Relaxed structures: SrRhF6

One point defect at a time was put into SrRhF6: F vacancy; F interstitial; H interstitial. The perfect cell has 24 atoms. Its lattice was held, and the atoms relaxed.

SrRhF6 (R-3m), spin-polarized, relaxed in r2SCAN:
{"group": "R-3m", "cell": {"a": 7.215, "c": 6.96}, "sites": [["F", "18h", 0.0923, 0.5462, 0.336], ["Rh", "3b", 0, 0, 0.5], ["Sr", "3a", 0, 0, 0]]}

A neutral F vacancy in SrRhF6 (R-3m), 24-atom cell, spin-polarized, relaxed in r2SCAN:
23
Lattice="0 0 -6.9598 3.6076 -6.2485 0 -3.6076 -6.2485 0" pbc="T T T"
F -0.027 -9.802 -6.946
F 1.26 -7.573 -6.946
Sr 3.516 -6.196 -6.847
F 1.307 -4.92 -6.801
Rh -0.134 -8.254 -5.835
F -2.429 -5.402 -4.784
Sr -0.127 -4.092 -4.762
F -0.144 -1.444 -4.784
F -1.478 -8.999 -4.724
F -0.161 -6.717 -4.724
F 1.121 -8.978 -4.534
F 2.225 -5.45 -4.394
Rh -3.57 -6.27 -3.475
F -1.138 -3.509 -2.533
F 0.07 -5.798 -2.277
F 1.449 -3.41 -2.277
Sr 0.306 -8.508 -2.227
F 0.25 -11.144 -2.122
F 2.561 -7.142 -2.122
Rh 0.093 -4.219 -1.197
F -1.354 -7.55 -0.253
F -1.282 -4.902 -0.07
F -0.003 -2.687 -0.07

A neutral F vacancy in SrRhF6 (R-3m), 24-atom cell, spin-polarized, relaxed in PBEsol:
23
Lattice="0 0 -6.9271 3.6083 -6.2498 0 -3.6083 -6.2498 0" pbc="T T T"
Sr 3.491 -6.182 -6.815
F 1.3 -4.917 -6.777
Rh -0.135 -8.255 -5.804
F -2.442 -5.398 -4.765
F -0.154 -1.436 -4.765
F -1.491 -8.992 -4.681
F -0.175 -6.712 -4.681
Sr -0.106 -4.105 -4.746
F 1.116 -8.977 -4.526
F 2.242 -5.461 -4.411
Rh -3.57 -6.272 -3.471
F -1.136 -3.511 -2.516
F 0.079 -5.809 -2.263
F 1.462 -3.414 -2.263
Sr 0.302 -8.507 -2.199
F 0.266 -11.161 -2.126
F 2.582 -7.149 -2.126
Rh 0.089 -4.218 -1.186
F -1.357 -7.549 -0.203
F -1.29 -4.912 -0.058
F 0.001 -2.677 -0.058
F -0.028 -9.808 -0.006
F 1.263 -7.571 -0.006

A neutral F interstitial in SrRhF6 (R-3m), 24-atom cell, spin-polarized, relaxed in r2SCAN:
25
Lattice="0 0 -6.9598 3.6076 -6.2485 0 -3.6076 -6.2485 0" pbc="T T T"
F 0 -2.788 -6.8
Sr 0 -0.233 -6.821
F 0 -9.992 -6.657
Rh 0 -8.276 -5.91
F 0 -6.578 -5.122
F -2.177 -5.67 -4.683
F 2.177 -5.67 -4.683
F -1.371 -8.725 -4.644
F 1.371 -8.725 -4.644
Sr 0 -4.097 -4.626
F 0 -1.357 -4.48
F 0 -10.422 -3.771
Rh 0 -12.274 -3.415
F 0 -5.646 -2.517
Sr 0 -8.235 -2.433
F -2.317 -6.937 -2.354
F 2.317 -6.937 -2.354
F -1.303 -3.421 -2.335
F 1.303 -3.421 -2.335
F 0 -11.255 -1.756
Rh 0 -4.218 -1.187
F -1.314 -7.753 -0.253
F 1.314 -7.753 -0.253
F -1.305 -5.001 -0.073
F 1.305 -5.001 -0.073

A neutral F interstitial in SrRhF6 (R-3m), 24-atom cell, spin-polarized, relaxed in PBEsol:
25
Lattice="0 0 -6.9271 3.6083 -6.2498 0 -3.6083 -6.2498 0" pbc="T T T"
F -1.295 -4.879 -6.892
F 1.295 -4.879 -6.892
F 0 -2.676 -6.848
Sr 0 -0.186 -6.756
Rh 0 -8.225 -5.887
F -1.368 -8.884 -4.739
F 1.368 -8.884 -4.739
F 0 -6.725 -4.732
F -2.196 -5.724 -4.704
F 2.196 -5.724 -4.704
Sr 0 -4.173 -4.625
F 0 -1.433 -4.492
F 0 -10.484 -3.747
Rh 0 -12.362 -3.422
Sr 0 -8.302 -2.395
F -2.302 -7.014 -2.378
F 2.302 -7.014 -2.378
F 0 -5.652 -2.367
F -1.311 -3.434 -2.351
F 1.311 -3.434 -2.351
F 0 -11.362 -1.76
Rh 0 -4.163 -1.156
F -1.308 -7.529 -0.167
F 1.308 -7.529 -0.167
F 0 -9.747 -0.064

A neutral H interstitial in SrRhF6 (R-3m), 24-atom cell, spin-polarized, relaxed in r2SCAN:
25
Lattice="0 0 -6.9598 3.6076 -6.2485 0 -3.6076 -6.2485 0" pbc="T T T"
F -1.296 -4.774 -6.908
F 1.296 -4.774 -6.908
F 0 -2.529 -6.841
Rh 0 -8.352 -5.857
F -2.311 -5.814 -4.821
F 2.311 -5.814 -4.821
F -1.105 -9.489 -4.577
F 1.105 -9.489 -4.577
Sr 0 -4.421 -4.642
H 0 -9.824 -4.362
F 0 -7.007 -4.446
F 0 -1.857 -4.357
Rh 0 -0.153 -3.517
F 0 -10.967 -2.633
F 0 -5.52 -2.372
F -1.338 -3.31 -2.259
F 1.338 -3.31 -2.259
F -2.302 -6.927 -2.208
F 2.302 -6.927 -2.208
Sr 0 -8.064 -2.138
Rh 0 -4.013 -1.123
F 0 -9.755 -0.248
Sr 0 -12.449 -0.083
F -1.261 -7.426 -0.006
F 1.261 -7.426 -0.006

A neutral H interstitial in SrRhF6 (R-3m), 24-atom cell, spin-polarized, relaxed in PBEsol:
25
Lattice="0 0 -6.9271 3.6083 -6.2498 0 -3.6083 -6.2498 0" pbc="T T T"
F -1.252 -7.428 -6.923
F 1.252 -7.428 -6.923
F 0 -2.495 -6.86
F -1.299 -4.759 -6.849
F 1.299 -4.759 -6.849
Rh 0 -8.359 -5.818
F -2.317 -5.832 -4.812
F 2.317 -5.832 -4.812
F -1.105 -9.492 -4.57
F 1.105 -9.492 -4.57
Sr 0 -4.426 -4.61
F 0 -7.021 -4.414
H 0 -9.854 -4.325
F 0 -1.891 -4.329
Rh 0 -0.172 -3.508
F 0 -10.966 -2.649
F 0 -5.522 -2.328
F -1.342 -3.306 -2.267
F 1.342 -3.306 -2.267
F -2.303 -6.93 -2.193
F 2.303 -6.93 -2.193
Sr 0 -8.057 -2.109
Rh 0 -4.002 -1.116
F 0 -9.745 -0.242
Sr 0 -12.417 -0.101
